Relaxed structures: Pd3Bi2S2

In Pd3Bi2S2, one Pd atom in 12 (site 2 of 3) was replaced by Mn or Ni. All runs used one cell of 28 atoms, in which the atoms and the lattice relaxed.

Pd3Bi2S2 (C2/m), relaxed in r2SCAN:
{"group": "C2/m", "cell": {"a": 11.905, "b": 8.405, "c": 8.325, "beta": 134.27}, "sites": [["Bi", "4i", 0.2203, 0.5, 0.2176], ["Bi", "4i", 0.2469, 0, 0.2358], ["Pd", "4e", 0.25, 0.25, 0], ["Pd", "4g", 0, 0.2234, 0], ["Pd", "4i", 0.0274, 0.5, 0.3054], ["S", "8j", 0.023, 0.2213, 0.304]]}

Pd3Bi2S2 (C2/m), relaxed in PBEsol:
{"group": "C2/m", "cell": {"a": 11.704, "b": 8.302, "c": 8.25, "beta": 134.4}, "sites": [["Bi", "4i", 0.2336, 0.5, 0.2331], ["Bi", "4i", 0.247, 0, 0.2388], ["Pd", "4e", 0.25, 0.25, 0], ["Pd", "4g", 0, 0.229, 0], ["Pd", "4i", 0.0263, 0.5, 0.3003], ["S", "8j", 0.0258, 0.2197, 0.3071]]}

Pd3Bi2S2 (C2/m), relaxed in HSE12s:
{"group": "C2/m", "cell": {"a": 11.819, "b": 8.355, "c": 8.307, "beta": 134.07}, "sites": [["Bi", "4i", 0.221, 0.5, 0.2236], ["Bi", "4i", 0.2474, 0, 0.2585], ["Pd", "4f", 0.25, 0.25, 0.5], ["Pd", "4g", 0, 0.2241, 0], ["Pd", "4i", 0.0259, 0.5, 0.7506], ["S", "8j", 0.0223, 0.2219, 0.7429]]}

Pd3Bi2S2 (C2/m), relaxed in HSE06:
{"group": "C2/m", "cell": {"a": 11.863, "b": 8.365, "c": 8.309, "beta": 134.19}, "sites": [["Bi", "4i", 0.2215, 0.5, 0.2242], ["Bi", "4i", 0.2473, 0, 0.2574], ["Pd", "4f", 0.25, 0.25, 0.5], ["Pd", "4g", 0, 0.2244, 0], ["Pd", "4i", 0.0256, 0.5, 0.75], ["S", "8j", 0.0223, 0.2215, 0.7424]]}

Mn substituting for Pd (site 2 of 3) in Pd3Bi2S2 (C2/m), 1 in 12, spin-polarized, relaxed in r2SCAN:
28
Lattice="5.7824 0 -5.9617 0 -8.4149 0 -6.0804 0 -5.9799" pbc="T T T"
S -1.779 -6.552 -10.135
Pd -1.772 -4.214 -10.121
S -1.792 -1.863 -10.133
S 1.336 -6.106 -7.785
S 1.269 -2.386 -7.742
Pd 1.201 -0.03 -7.736
Bi -1.613 -8.387 -7.364
Bi -1.659 -4.2 -7.384
Bi 4.176 -0.006 -7.401
Bi 4.461 -4.206 -7.204
Pd -3.118 -6.309 -5.975
Pd 2.82 -6.309 -5.966
Pd -0.149 -6.118 -5.971
Pd -3.061 -2.093 -6.017
Mn -0.149 -2.145 -5.971
Pd 2.763 -2.093 -5.925
Bi -4.759 -4.206 -4.737
Bi 1.315 -8.387 -4.578
Bi 1.361 -4.2 -4.558
Bi -4.474 -0.006 -4.54
S -1.634 -6.106 -4.156
S -1.567 -2.386 -4.2
Pd -1.499 -0.03 -4.206
S 1.481 -6.552 -1.807
Pd 1.474 -4.214 -1.821
S 1.494 -1.863 -1.809
Pd 0 -6.589 0
Pd 0 -1.841 0

Mn substituting for Pd (site 2 of 3) in Pd3Bi2S2 (C2/m), 1 in 12, spin-polarized, relaxed in PBEsol:
28
Lattice="5.7224 0 -5.9125 0 -8.2887 0 -5.9458 0 -5.8613" pbc="T T T"
S -1.69 -6.452 -9.97
Pd -1.697 -4.133 -9.982
S -1.689 -1.805 -9.964
S 1.336 -6.007 -7.72
S 1.243 -2.382 -7.637
Pd 1.201 -0.046 -7.577
Bi 4.147 -0.002 -7.361
Bi -1.524 -4.108 -7.258
Bi -1.613 -0.014 -7.315
Pd -3.032 -6.188 -5.856
Pd 2.809 -6.188 -5.917
Pd -0.112 -6.113 -5.887
Pd -2.997 -2.091 -5.886
Pd 2.773 -2.091 -5.888
Mn -0.112 -2.03 -5.887
Bi -4.623 -4.146 -4.558
Bi 1.301 -4.108 -4.516
Bi 1.389 -0.014 -4.459
Bi -4.37 -0.002 -4.412
Pd -1.424 -0.046 -4.197
S -1.559 -6.007 -4.054
S -1.467 -2.382 -4.137
S 1.467 -6.452 -1.804
Pd 1.474 -4.133 -1.792
S 1.466 -1.805 -1.81
Bi -1.322 -4.146 -1.304
Pd 0 -6.463 0
Pd 0 -1.823 0

Mn substituting for Pd (site 2 of 3) in Pd3Bi2S2 (C2/m), 1 in 12, spin-polarized, relaxed in HSE12s (doubtful):
28
Lattice="5.8189 0 -5.9431 0 -8.4008 0 -6.0842 0 -5.9278" pbc="T T T"
S -1.71 -6.546 -10.074
Pd -1.727 -4.227 -10.086
S -1.78 -1.887 -10.1
S 1.371 -6.101 -7.704
S 1.312 -2.361 -7.74
Pd 1.208 -0.017 -7.68
Bi -1.648 -8.282 -7.353
Bi -1.724 -4.247 -7.36
Bi 4.194 -0.018 -7.372
Bi 4.488 -4.187 -7.184
Pd -3.139 -6.306 -5.959
Pd -3.021 -2.073 -5.973
Pd 2.874 -6.306 -5.912
Pd -0.133 -6.095 -5.935
Mn -0.133 -2.16 -5.935
Pd 2.755 -2.073 -5.898
Bi -4.754 -4.187 -4.687
Bi 1.383 -8.282 -4.518
Bi 1.458 -4.247 -4.511
Bi -4.459 -0.018 -4.499
S -1.637 -6.101 -4.167
Pd -1.473 -0.017 -4.191
S -1.577 -2.361 -4.131
S 1.445 -6.546 -1.797
Pd 1.461 -4.227 -1.785
S 1.514 -1.887 -1.771
Pd 0 -6.59 0
Pd 0 -1.861 0

Mn substituting for Pd (site 2 of 3) in Pd3Bi2S2 (C2/m), 1 in 12, spin-polarized, relaxed in HSE06:
28
Lattice="5.7907 0 -5.9447 0 -8.3982 0 -6.0793 0 -5.9534" pbc="T T T"
S -1.751 -6.542 -10.104
Pd -1.761 -4.219 -10.106
S -1.795 -1.877 -10.119
S 1.347 -6.102 -7.736
S 1.28 -2.371 -7.732
Pd 1.189 -0.025 -7.683
Bi -1.658 -8.317 -7.366
Bi -1.681 -4.225 -7.374
Bi 4.174 -0.007 -7.387
Bi 4.466 -4.186 -7.188
Pd -3.133 -6.296 -5.963
Pd -3.037 -2.076 -5.989
Pd 2.844 -6.296 -5.935
Pd -0.144 -6.118 -5.949
Mn -0.144 -2.152 -5.949
Pd 2.749 -2.076 -5.909
Bi -4.755 -4.186 -4.71
Bi 1.37 -8.317 -4.532
Bi 1.393 -4.225 -4.524
Bi -4.462 -0.007 -4.511
S -1.636 -6.102 -4.162
S -1.569 -2.371 -4.166
Pd -1.477 -0.025 -4.215
S 1.462 -6.542 -1.794
Pd 1.472 -4.219 -1.793
S 1.506 -1.877 -1.78
Pd 0 -6.577 0
Pd 0 -1.847 0

Ni substituting for Pd (site 2 of 3) in Pd3Bi2S2 (C2/m), 1 in 12, relaxed in r2SCAN:
28
Lattice="5.7676 0 -5.9346 0 -8.4014 0 -6.0602 0 -5.9485" pbc="T T T"
S -1.781 -6.537 -10.064
Pd -1.752 -4.195 -10.056
S -1.781 -1.853 -10.073
S 1.345 -6.069 -7.759
S 1.198 -2.354 -7.651
Pd 1.247 -0.014 -7.721
Bi 4.189 -0.009 -7.351
Bi -1.625 -4.158 -7.319
Bi -1.529 -0.015 -7.258
Bi 4.425 -4.201 -7.205
Pd -3.102 -6.292 -5.953
Pd -3.052 -2.095 -5.973
Pd 2.809 -6.292 -5.93
Pd -0.146 -6.114 -5.942
Ni -0.146 -2.306 -5.942
Pd 2.76 -2.095 -5.911
Bi -4.717 -4.201 -4.678
Bi 1.333 -4.158 -4.564
Bi 1.236 -0.015 -4.625
Bi -4.482 -0.009 -4.532
S -1.49 -2.354 -4.233
Pd -1.539 -0.014 -4.163
S -1.638 -6.069 -4.125
S 1.488 -6.537 -1.819
Pd 1.459 -4.195 -1.828
S 1.489 -1.853 -1.81
Pd 0 -6.547 0
Pd 0 -1.864 0

Ni substituting for Pd (site 2 of 3) in Pd3Bi2S2 (C2/m), 1 in 12, relaxed in PBEsol:
28
Lattice="5.7036 0 -5.8926 0 -8.2934 0 -5.9345 0 -5.8497" pbc="T T T"
Pd -1.675 -4.139 -9.954
S -1.693 -6.463 -9.921
S -1.698 -1.814 -9.935
S 1.345 -5.98 -7.696
S 1.193 -2.342 -7.592
Pd 1.238 -0.018 -7.6
Bi -1.545 -0.012 -7.251
Bi 4.161 -0.011 -7.309
Bi -1.543 -4.103 -7.237
Bi 4.341 -4.146 -7.232
Pd -3.027 -6.2 -5.863
Pd 2.796 -6.2 -5.88
Pd -0.115 -6.087 -5.871
Ni -0.115 -2.214 -5.871
Pd -2.978 -2.08 -5.871
Pd 2.747 -2.08 -5.871
Bi -4.572 -4.146 -4.511
Bi 1.312 -4.103 -4.505
Bi 1.314 -0.012 -4.491
Bi -4.392 -0.011 -4.433
S -1.424 -2.342 -4.151
Pd -1.469 -0.018 -4.143
S -1.576 -5.98 -4.047
S 1.462 -6.463 -1.821
Pd 1.444 -4.139 -1.788
S 1.467 -1.814 -1.808
Pd 0 -6.435 0
Pd 0 -1.874 0

Ni substituting for Pd (site 2 of 3) in Pd3Bi2S2 (C2/m), 1 in 12, relaxed in HSE06:
28
Lattice="5.7767 0 -5.9102 0 -8.349 0 -6.069 0 -5.9234" pbc="T T T"
S -1.785 -6.497 -10.038
Pd -1.757 -4.17 -10.037
S -1.78 -1.842 -10.043
S 1.343 -6.032 -7.715
Pd 1.246 -0.014 -7.669
S 1.207 -2.342 -7.611
Bi -1.617 -4.123 -7.299
Bi 4.195 -0.007 -7.328
Bi 4.435 -4.18 -7.181
Bi -1.534 -0.02 -7.23
Pd -3.103 -6.253 -5.925
Pd 2.81 -6.253 -5.908
Pd -0.146 -6.075 -5.917
Ni -0.146 -2.27 -5.917
Pd -3.065 -2.089 -5.947
Pd 2.773 -2.089 -5.886
Bi -4.728 -4.18 -4.652
Bi 1.242 -0.02 -4.604
Bi 1.324 -4.123 -4.535
Bi -4.487 -0.007 -4.505
S -1.499 -2.342 -4.223
Pd -1.539 -0.014 -4.165
S -1.635 -6.032 -4.119
S 1.493 -6.497 -1.796
Pd 1.465 -4.17 -1.797
S 1.488 -1.842 -1.791
Pd 0 -6.501 0
Pd 0 -1.856 0
